Relaxed structures: HgCdSe2

In HgCdSe2, every Cd atom was replaced by Mg, Zn or Pb. Each began in the structure of HgCdSe2, and the atoms and the lattice relaxed within its symmetry.

HgCdSe2 (Pmc21), relaxed in AM05 (SIESTA):
{"group": "Pmc2_1", "cell": {"a": 4.375, "b": 7.518, "c": 7.109}, "sites": [["Cd", "2a", 0, 0.1662, 0.0059], ["Hg", "2b", 0.5, 0.331, 0.5041], ["Se", "2a", 0, 0.1661, 0.6313], ["Se", "2b", 0.5, 0.3315, 0.127]]}

HgMgSe2 (Pmc21), relaxed in r2SCAN (our DFT code):
{"group": "Pmc2_1", "cell": {"a": 4.309, "b": 7.38, "c": 7.01}, "sites": [["Hg", "2b", 0.5, 0.3285, 0.5026], ["Mg", "2a", 0, 0.169, 0.0062], ["Se", "2a", 0, 0.1563, 0.6389], ["Se", "2b", 0.5, 0.3264, 0.1206]]}

HgMgSe2 (Pmc21), relaxed in PBEsol (our DFT code):
{"group": "Pmc2_1", "cell": {"a": 4.295, "b": 7.335, "c": 6.97}, "sites": [["Hg", "2b", 0.5, 0.3281, 0.5029], ["Mg", "2a", 0, 0.17, 0.0062], ["Se", "2a", 0, 0.158, 0.637], ["Se", "2b", 0.5, 0.3281, 0.1222]]}

HgPbSe2 (Pmc21), unstable to distortion according to a learned potential, relaxed in PBEsol (our DFT code):
{"group": "Pmc2_1", "cell": {"a": 4.341, "b": 9.049, "c": 6.549}, "sites": [["Hg", "2b", 0.5, 0.3348, 0.5102], ["Pb", "2a", 0, 0.1778, 0.0449], ["Se", "2a", 0, 0.1833, 0.6098], ["Se", "2b", 0.5, 0.376, 0.1034]]}

HgPbSe2 (Pmc21), unstable to distortion according to a learned potential, relaxed in AM05 (SIESTA):
{"group": "Pmc2_1", "cell": {"a": 4.45, "b": 9.062, "c": 6.588}, "sites": [["Hg", "2b", 0.5, 0.3367, 0.5148], ["Pb", "2a", 0, 0.1748, 0.0433], ["Se", "2a", 0, 0.1857, 0.6052], ["Se", "2b", 0.5, 0.3713, 0.105]]}

HgZnSe2 (Pmc21), held on the lattice of HgCdSe2, relaxed in r2SCAN (our DFT code):
{"group": "Pmc2_1", "cell": {"a": 4.36, "b": 7.532, "c": 7.118}, "sites": [["Hg", "2b", 0.5, 0.329, 0.5015], ["Se", "2a", 0, 0.1493, 0.6474], ["Se", "2b", 0.5, 0.3165, 0.1125], ["Zn", "2a", 0, 0.1594, 0.007]]}

HgZnSe2 (Pmc21), held on the lattice of HgCdSe2, relaxed in PBEsol (our DFT code):
{"group": "Pmc2_1", "cell": {"a": 4.324, "b": 7.468, "c": 7.062}, "sites": [["Hg", "2b", 0.5, 0.3294, 0.5017], ["Se", "2a", 0, 0.1504, 0.6464], ["Se", "2b", 0.5, 0.3172, 0.1133], ["Zn", "2a", 0, 0.1599, 0.0068]]}
